Relaxed structures: BPO4

In BPO4, one B atom in 8 was replaced by Si, Sn or Hg. All runs used one cell of 48 atoms, in which the atoms and the lattice relaxed.

Si substituting for B in BPO4 (I-4), 1 in 8, relaxed in r2SCAN (VASP):
{"group": "I-4", "cell": {"a": 8.867, "c": 13.46}, "sites": [["B", "2b", 0, 0, 0.5], ["B", "4f", 0, 0.5, 0.0012], ["B", "8g", 0.2442, 0.247, 0.7534], ["O", "8g", 0.0619, 0.8789, 0.438], ["O", "8g", 0.0619, 0.3794, 0.4371], ["O", "8g", 0.0626, 0.381, 0.9374], ["O", "8g", 0.0828, 0.8662, 0.9335], ["O", "8g", 0.1229, 0.1835, 0.8149], ["O", "8g", 0.1279, 0.6924, 0.3093], ["O", "8g", 0.1296, 0.6733, 0.8041], ["O", "8g", 0.1334, 0.188, 0.313], ["P", "8g", 0.0012, 0.2489, 0.3743], ["P", "8g", 0.0068, 0.7394, 0.8706], ["Si", "2a", 0, 0, 0]]}

Si substituting for B in BPO4 (I-4), 1 in 8, relaxed in PBEsol (VASP):
{"group": "I-4", "cell": {"a": 8.913, "c": 13.487}, "sites": [["B", "2b", 0, 0, 0.5], ["B", "4f", 0, 0.5, 0.001], ["B", "8g", 0.2423, 0.2467, 0.7542], ["O", "8g", 0.0612, 0.3798, 0.4371], ["O", "8g", 0.0616, 0.8795, 0.4381], ["O", "8g", 0.0619, 0.3814, 0.9375], ["O", "8g", 0.087, 0.8652, 0.9333], ["O", "8g", 0.1219, 0.1829, 0.8157], ["O", "8g", 0.128, 0.694, 0.3084], ["O", "8g", 0.1301, 0.6713, 0.8026], ["O", "8g", 0.1351, 0.1884, 0.3133], ["P", "8g", 0.0015, 0.2487, 0.3741], ["P", "8g", 0.009, 0.7392, 0.8706], ["Si", "2a", 0, 0, 0]]}

Sn substituting for B in BPO4 (I-4), 1 in 8, spin-polarized, relaxed in r2SCAN (VASP):
{"group": "I-4", "cell": {"a": 8.908, "c": 13.495}, "sites": [["B", "2b", 0, 0, 0.5], ["B", "4f", 0, 0.5, 0.0017], ["B", "8g", 0.2253, 0.2391, 0.7605], ["O", "8g", 0.0512, 0.3795, 0.9367], ["O", "8g", 0.0542, 0.3791, 0.4351], ["O", "8g", 0.0562, 0.8793, 0.4365], ["O", "8g", 0.1006, 0.1791, 0.8203], ["O", "8g", 0.116, 0.71, 0.2984], ["O", "8g", 0.1276, 0.8413, 0.9259], ["O", "8g", 0.1368, 0.655, 0.7961], ["O", "8g", 0.1506, 0.1936, 0.3187], ["P", "8g", 0.0076, 0.2458, 0.3717], ["P", "8g", 0.0297, 0.7315, 0.8689], ["Sn", "2a", 0, 0, 0]]}

Sn substituting for B in BPO4 (I-4), 1 in 8, spin-polarized, relaxed in PBEsol (VASP):
{"group": "I-4", "cell": {"a": 8.959, "c": 13.526}, "sites": [["B", "2b", 0, 0, 0.5], ["B", "4f", 0, 0.5, 0.0012], ["B", "8g", 0.2261, 0.2393, 0.7604], ["O", "8g", 0.0512, 0.3797, 0.9366], ["O", "8g", 0.0537, 0.3794, 0.4358], ["O", "8g", 0.0562, 0.8799, 0.4367], ["O", "8g", 0.1021, 0.1789, 0.8202], ["O", "8g", 0.1173, 0.7097, 0.2989], ["O", "8g", 0.1272, 0.8427, 0.9253], ["O", "8g", 0.1366, 0.6557, 0.7953], ["O", "8g", 0.1504, 0.1943, 0.3186], ["P", "8g", 0.0072, 0.246, 0.372], ["P", "8g", 0.029, 0.7322, 0.8685], ["Sn", "2a", 0, 0, 0]]}

Hg substituting for B in BPO4 (I-4), 1 in 8, spin-polarized, relaxed in r2SCAN (VASP):
{"group": "I-4", "cell": {"a": 8.932, "c": 13.31}, "sites": [["B", "2b", 0, 0, 0.5], ["B", "4f", 0, 0.5, 0.0053], ["B", "8g", 0.2201, 0.2375, 0.7606], ["Hg", "2a", 0, 0, 0], ["O", "8g", 0.0525, 0.878, 0.4362], ["O", "8g", 0.0544, 0.382, 0.9391], ["O", "8g", 0.0569, 0.3808, 0.4312], ["O", "8g", 0.0934, 0.1805, 0.8212], ["O", "8g", 0.111, 0.7143, 0.2944], ["O", "8g", 0.1332, 0.8301, 0.9358], ["O", "8g", 0.1417, 0.6523, 0.8011], ["O", "8g", 0.1565, 0.192, 0.3181], ["P", "8g", 0.0122, 0.2448, 0.3696], ["P", "8g", 0.032, 0.7287, 0.8737]]}

Hg substituting for B in BPO4 (I-4), 1 in 8, spin-polarized, relaxed in PBEsol (VASP):
{"group": "I-4", "cell": {"a": 8.982, "c": 13.35}, "sites": [["B", "2b", 0, 0, 0.5], ["B", "4f", 0, 0.5, 0.005], ["B", "8g", 0.221, 0.238, 0.7603], ["Hg", "2a", 0, 0, 0], ["O", "8g", 0.0523, 0.8784, 0.4364], ["O", "8g", 0.0548, 0.3824, 0.9391], ["O", "8g", 0.0569, 0.3812, 0.4317], ["O", "8g", 0.0952, 0.1808, 0.8209], ["O", "8g", 0.1122, 0.7138, 0.295], ["O", "8g", 0.1321, 0.8315, 0.9356], ["O", "8g", 0.1417, 0.653, 0.801], ["O", "8g", 0.1562, 0.1925, 0.3178], ["P", "8g", 0.0119, 0.2451, 0.3698], ["P", "8g", 0.031, 0.7294, 0.8736]]}
